Relaxed structures: Hf12Al3Sn

One point defect at a time was put into Hf12Al3Sn: Sn-on-Al antisite (site 2 of 2); Hf vacancy (site 4 of 5). The perfect cell has 32 atoms. Its lattice was held, and the atoms relaxed.

Hf12Al3Sn (P4/mmm), relaxed in r2SCAN:
{"group": "P4/mmm", "cell": {"a": 4.321, "c": 17.558}, "sites": [["Al", "1c", 0.5, 0.5, 0], ["Al", "2h", 0.5, 0.5, 0.2473], ["Hf", "1a", 0, 0, 0], ["Hf", "1b", 0, 0, 0.5], ["Hf", "2g", 0, 0, 0.2456], ["Hf", "4i", 0, 0.5, 0.123], ["Hf", "4i", 0, 0.5, 0.368], ["Sn", "1d", 0.5, 0.5, 0.5]]}

Hf12Al3Sn (P4/mmm), relaxed in PBEsol:
{"group": "P4/mmm", "cell": {"a": 4.284, "c": 17.401}, "sites": [["Al", "1c", 0.5, 0.5, 0], ["Al", "2h", 0.5, 0.5, 0.247], ["Hf", "1a", 0, 0, 0], ["Hf", "1b", 0, 0, 0.5], ["Hf", "2g", 0, 0, 0.2457], ["Hf", "4i", 0, 0.5, 0.123], ["Hf", "4i", 0, 0.5, 0.3679], ["Sn", "1d", 0.5, 0.5, 0.5]]}

A neutral Sn-on-Al antisite (site 2 of 2) in Hf12Al3Sn (P4/mmm), 32-atom cell, relaxed in r2SCAN:
{"group": "I4mm", "cell": {"a": 6.11, "c": 35.117}, "sites": [["Al", "2a", 0, 0, 0.3764], ["Al", "2a", 0, 0, 0.4993], ["Al", "2a", 0, 0, 0.624], ["Al", "2a", 0, 0, 0.8763], ["Al", "2a", 0, 0, 0.9994], ["Hf", "4b", 0, 0.5, 0.1227], ["Hf", "4b", 0, 0.5, 0.2509], ["Hf", "4b", 0, 0.5, 0.3772], ["Hf", "4b", 0, 0.5, 0.4993], ["Hf", "8c", 0.2471, 0.2471, 0.6853], ["Hf", "8c", 0.2478, 0.2478, 0.5603], ["Hf", "8c", 0.2496, 0.2496, 0.9382], ["Hf", "8c", 0.2497, 0.2497, 0.3162], ["Sn", "2a", 0, 0, 0.1237], ["Sn", "2a", 0, 0, 0.2503], ["Sn", "2a", 0, 0, 0.7506]]}

A neutral Sn-on-Al antisite (site 2 of 2) in Hf12Al3Sn (P4/mmm), 32-atom cell, relaxed in PBEsol:
{"group": "I4mm", "cell": {"a": 6.058, "c": 34.803}, "sites": [["Al", "2a", 0, 0, 0.3765], ["Al", "2a", 0, 0, 0.4993], ["Al", "2a", 0, 0, 0.6238], ["Al", "2a", 0, 0, 0.8764], ["Al", "2a", 0, 0, 0.9994], ["Hf", "4b", 0, 0.5, 0.1227], ["Hf", "4b", 0, 0.5, 0.2508], ["Hf", "4b", 0, 0.5, 0.3771], ["Hf", "4b", 0, 0.5, 0.4994], ["Hf", "8c", 0.2471, 0.2471, 0.6851], ["Hf", "8c", 0.248, 0.248, 0.5604], ["Hf", "8c", 0.2497, 0.2497, 0.9382], ["Hf", "8c", 0.2498, 0.2498, 0.3162], ["Sn", "2a", 0, 0, 0.1236], ["Sn", "2a", 0, 0, 0.2503], ["Sn", "2a", 0, 0, 0.7506]]}

A neutral Hf vacancy (site 4 of 5) in Hf12Al3Sn (P4/mmm), 32-atom cell, relaxed in r2SCAN:
31
Lattice="-4.3206 4.3206 0 -4.3206 -4.3206 0 4.3206 0 17.5583" pbc="T T T"
Hf -4.321 -4.304 0.025
Hf -4.321 -0.016 0.025
Al -6.464 2.16 0.011
Al -2.177 2.16 0.011
Hf -6.481 0 2.162
Hf -2.16 0 2.162
Hf -4.321 2.16 2.153
Al -2.139 -2.16 4.331
Hf -4.321 -0.012 4.284
Hf 0 0.012 4.284
Al -2.181 2.16 4.331
Hf -6.481 0 6.417
Hf -2.16 0 6.417
Hf -4.321 -2.16 6.476
Hf -4.321 2.16 6.451
Sn -2.157 -2.16 8.765
Hf -4.321 -0.003 8.777
Hf 0 0.003 8.777
Sn -2.164 2.16 8.765
Hf 0 -2.16 11.101
Hf -2.16 0 11.097
Hf 2.16 0 11.097
Hf 0 2.16 11.104
Al -2.161 -2.16 13.23
Hf -4.321 0 13.249
Hf 0 0 13.249
Al -2.16 2.16 13.23
Hf 0 -2.16 15.39
Hf -2.16 0 15.435
Hf 2.16 0 15.435
Hf 0 2.16 15.413

A neutral Hf vacancy (site 4 of 5) in Hf12Al3Sn (P4/mmm), 32-atom cell, relaxed in PBEsol:
31
Lattice="-4.2837 4.2837 0 -4.2837 -4.2837 0 4.2837 0 17.4013" pbc="T T T"
Hf -4.284 -4.264 0.032
Hf -4.284 -0.02 0.032
Al -6.418 2.142 0.016
Al -2.15 2.142 0.016
Hf -6.426 0 2.143
Hf -2.142 0 2.143
Hf -4.284 2.142 2.137
Hf -4.284 -0.019 4.241
Hf 0 0.019 4.241
Al -2.131 -2.142 4.282
Al -2.153 2.142 4.282
Hf -4.284 -2.142 6.414
Hf -6.426 0 6.365
Hf -2.142 0 6.365
Hf -4.284 2.142 6.396
Sn -2.139 -2.142 8.688
Hf -4.284 -0.001 8.695
Hf 0 0.001 8.695
Sn -2.144 2.142 8.688
Hf 0 -2.142 11.001
Hf -2.142 0 10.998
Hf 2.142 0 10.998
Hf 0 2.142 11.005
Al -2.143 -2.142 13.117
Hf -4.284 -0.002 13.131
Hf 0 0.002 13.131
Al -2.141 2.142 13.117
Hf 0 -2.142 15.251
Hf -2.142 0 15.294
Hf 2.142 0 15.294
Hf 0 2.142 15.271
